Relaxed structures: RbSb

In RbSb, one Sb atom in 16 (8-fold site) was replaced by Si, S or Bi. All runs used one cell of 32 atoms, in which the atoms and the lattice relaxed.

RbSb (P21/c), relaxed in HSE06:
{"group": "P2_1/c", "cell": {"a": 7.504, "b": 7.203, "c": 13.986, "beta": 114.37}, "sites": [["Rb", "4e", 0.214, 0.0992, 0.3319], ["Rb", "4e", 0.2455, 0.6682, 0.5316], ["Sb", "4e", 0.3304, 0.597, 0.2833], ["Sb", "4e", 0.3346, 0.1686, 0.6311]]}

Si substituting for Sb (8-fold site) in RbSb (P21/c), 1 in 16, spin-polarized, relaxed in HSE06:
32
Lattice="-7.4828 7.1648 -0.0112 -7.4928 -7.1751 -0.0119 1.7345 0.0019 12.7077" pbc="T T T"
Rb -5.776 1.235 0.314
Rb -13.375 1.18 0.377
Sb -5.749 -2.372 1.647
Sb -5.748 4.796 1.647
Rb -10.054 -4.3 2.107
Rb -10.059 2.858 2.102
Sb -11.221 -0.697 2.726
Sb -3.716 -0.699 2.722
Sb -6.658 -4.282 3.588
Sb -6.644 2.875 3.576
Rb -7.807 -0.693 4.198
Rb -0.329 -0.737 4.262
Sb -12.126 1.201 4.678
Sb -4.616 1.204 4.672
Rb -4.559 -2.378 5.949
Rb -4.501 4.779 5.926
Rb -8.71 -4.781 6.709
Rb -8.68 2.426 6.77
Sb -8.586 -1.217 8.009
Sb -1.227 -1.117 8.211
Rb -12.927 0.689 8.488
Rb -5.348 0.673 8.526
Sb -6.622 -2.95 9.123
Sb -6.565 4.309 9.065
Sb -9.487 0.7 9.943
Si -1.944 0.792 9.863
Rb -3.168 4.263 10.549
Rb -3.242 -2.92 10.603
Sb -7.592 -4.908 11.04
Sb -7.462 2.4 11.01
Rb -7.413 -1.248 12.295
Rb 0.054 -1.215 12.258

Si substituting for Sb (8-fold site) in RbSb (P21/c), 1 in 16, spin-polarized, relaxed in PBEsol:
32
Lattice="-7.3205 7.1187 -0.0335 -7.3267 -7.1251 -0.0271 1.7287 -0.0048 12.5179" pbc="T T T"
Rb -13.097 1.187 0.343
Rb -5.639 1.231 0.288
Sb -5.645 -2.353 1.581
Sb -5.644 4.772 1.566
Rb -9.838 2.854 2.034
Rb -9.832 -4.253 2.051
Sb -10.945 -0.681 2.63
Sb -3.603 -0.691 2.656
Sb -6.528 -4.249 3.548
Sb -6.517 2.86 3.514
Rb -7.623 -0.674 4.118
Rb -0.307 -0.724 4.21
Sb -11.824 1.201 4.612
Sb -4.485 1.205 4.622
Rb -4.433 -2.348 5.845
Rb -4.375 4.756 5.81
Rb -8.528 -4.76 6.607
Rb -8.486 2.395 6.645
Sb -8.388 -1.213 7.827
Sb -1.198 -1.115 8.061
Rb -12.626 0.672 8.322
Rb -5.2 0.655 8.379
Sb -6.428 -2.939 8.947
Sb -6.369 4.259 8.881
Si -1.894 0.775 9.729
Sb -9.278 0.685 9.785
Rb -3.14 -2.914 10.443
Rb -3.066 4.218 10.378
Sb -7.383 -4.888 10.891
Sb -7.253 2.376 10.854
Rb -7.209 -1.254 12.083
Rb 0.084 -1.223 12.057

Si substituting for Sb (8-fold site) in RbSb (P21/c), 1 in 16, spin-polarized, relaxed in r2SCAN:
32
Lattice="-7.4313 7.175 -0.0263 -7.4371 -7.181 -0.023 1.7443 -0.0021 12.7083" pbc="T T T"
Rb -13.283 1.2 0.344
Rb -5.723 1.249 0.289
Sb -5.717 -2.359 1.624
Sb -5.719 4.818 1.619
Rb -9.974 -4.283 2.081
Rb -9.978 2.88 2.07
Sb -11.124 -0.684 2.697
Sb -3.671 -0.691 2.713
Sb -6.614 -4.276 3.588
Sb -6.603 2.888 3.567
Rb -7.746 -0.677 4.196
Rb -0.32 -0.722 4.279
Sb -12.016 1.221 4.672
Sb -4.565 1.222 4.679
Rb -4.455 4.8 5.923
Rb -4.51 -2.363 5.953
Rb -8.65 -4.8 6.693
Rb -8.617 2.414 6.743
Sb -8.521 -1.231 7.974
Sb -1.213 -1.13 8.195
Rb -12.817 0.675 8.45
Rb -5.289 0.656 8.502
Sb -6.49 4.295 9.043
Sb -6.548 -2.962 9.101
Sb -9.418 0.689 9.929
Si -1.916 0.778 9.865
Rb -3.202 -2.938 10.608
Rb -3.131 4.25 10.551
Sb -7.506 -4.931 11.04
Sb -7.382 2.385 11.009
Rb -7.339 -1.264 12.287
Rb 0.07 -1.236 12.261

Bi substituting for Sb (8-fold site) in RbSb (P21/c), 1 in 16, relaxed in HSE06:
32
Lattice="-7.5109 7.2255 0.0017 -7.5039 -7.2184 -0.0103 1.7266 0.0095 12.7618" pbc="T T T"
Rb -13.348 1.224 0.408
Rb -5.882 1.225 0.451
Sb -5.745 -2.388 1.667
Sb -5.753 4.834 1.686
Rb -10.077 -4.317 2.131
Rb -10.087 2.905 2.149
Sb -11.239 -0.692 2.765
Sb -3.731 -0.69 2.757
Sb -6.653 -4.302 3.607
Sb -6.662 2.92 3.627
Rb -7.814 -0.716 4.231
Rb -0.309 -0.71 4.23
Sb -12.15 1.227 4.7
Sb -4.64 1.222 4.699
Rb -4.533 -2.388 5.965
Rb -4.559 4.834 5.985
Rb -8.721 -4.812 6.759
Rb -8.754 2.398 6.775
Sb -1.123 -1.255 8.023
Sb -8.659 -1.206 8.045
Rb -12.989 0.726 8.524
Rb -5.516 0.734 8.487
Sb -6.619 -2.879 9.124
Sb -6.621 4.305 9.146
Sb -9.556 0.707 9.991
Bi -2.087 0.713 10.006
Rb -3.21 -2.927 10.6
Rb -3.2 4.365 10.635
Sb -7.49 -4.774 11.09
Sb -7.536 2.395 11.086
Rb -7.427 -1.196 12.348
Rb 0.08 -1.215 12.357

Bi substituting for Sb (8-fold site) in RbSb (P21/c), 1 in 16, relaxed in PBEsol:
32
Lattice="-7.3477 7.1767 -0.016 -7.3377 -7.1662 -0.0269 1.7181 0.0083 12.5731" pbc="T T T"
Rb -13.064 1.231 0.377
Rb -5.765 1.231 0.437
Sb -5.637 -2.363 1.592
Sb -5.647 4.81 1.614
Rb -9.853 -4.269 2.07
Rb -9.864 2.903 2.088
Sb -10.959 -0.676 2.675
Sb -3.618 -0.675 2.683
Sb -6.521 -4.262 3.559
Sb -6.533 2.911 3.581
Rb -7.627 -0.695 4.155
Rb -0.289 -0.689 4.17
Sb -11.849 1.229 4.635
Sb -4.504 1.223 4.651
Rb -4.406 -2.357 5.858
Rb -4.433 4.814 5.878
Rb -8.529 -4.792 6.643
Rb -8.559 2.369 6.659
Sb -1.103 -1.255 7.866
Sb -8.476 -1.206 7.869
Rb -5.379 0.716 8.342
Rb -12.688 0.71 8.359
Sb -6.43 -2.868 8.946
Sb -6.432 4.268 8.971
Sb -9.35 0.695 9.84
Bi -2.045 0.697 9.875
Rb -3.113 -2.921 10.439
Rb -3.104 4.317 10.473
Sb -7.275 -4.747 10.939
Sb -7.323 2.371 10.936
Rb -7.223 -1.199 12.138
Rb 0.121 -1.22 12.166

Bi substituting for Sb (8-fold site) in RbSb (P21/c), 1 in 16, relaxed in r2SCAN:
32
Lattice="-7.4567 7.2344 -0.0113 -7.4483 -7.2256 -0.0244 1.737 0.0103 12.7642" pbc="T T T"
Rb -13.251 1.244 0.376
Rb -5.84 1.243 0.43
Sb -5.712 -2.374 1.641
Sb -5.72 4.857 1.659
Rb -9.995 -4.302 2.102
Rb -10.005 2.929 2.119
Sb -11.138 -0.68 2.736
Sb -3.686 -0.678 2.742
Sb -6.608 -4.296 3.602
Sb -6.619 2.936 3.622
Rb -7.751 -0.698 4.228
Rb -0.301 -0.693 4.24
Sb -12.038 1.246 4.694
Sb -4.585 1.24 4.706
Rb -4.485 -2.374 5.964
Rb -4.511 4.856 5.984
Rb -8.648 -4.834 6.735
Rb -8.679 2.384 6.75
Sb -1.115 -1.272 8.004
Sb -8.594 -1.224 8.013
Rb -12.876 0.712 8.488
Rb -5.457 0.719 8.469
Sb -6.544 -2.895 9.104
Sb -6.546 4.302 9.126
Sb -9.481 0.698 9.981
Bi -2.072 0.702 10.01
Rb -3.172 -2.945 10.606
Rb -3.162 4.352 10.64
Sb -7.405 -4.795 11.092
Sb -7.45 2.384 11.088
Rb -7.346 -1.211 12.343
Rb 0.106 -1.228 12.363
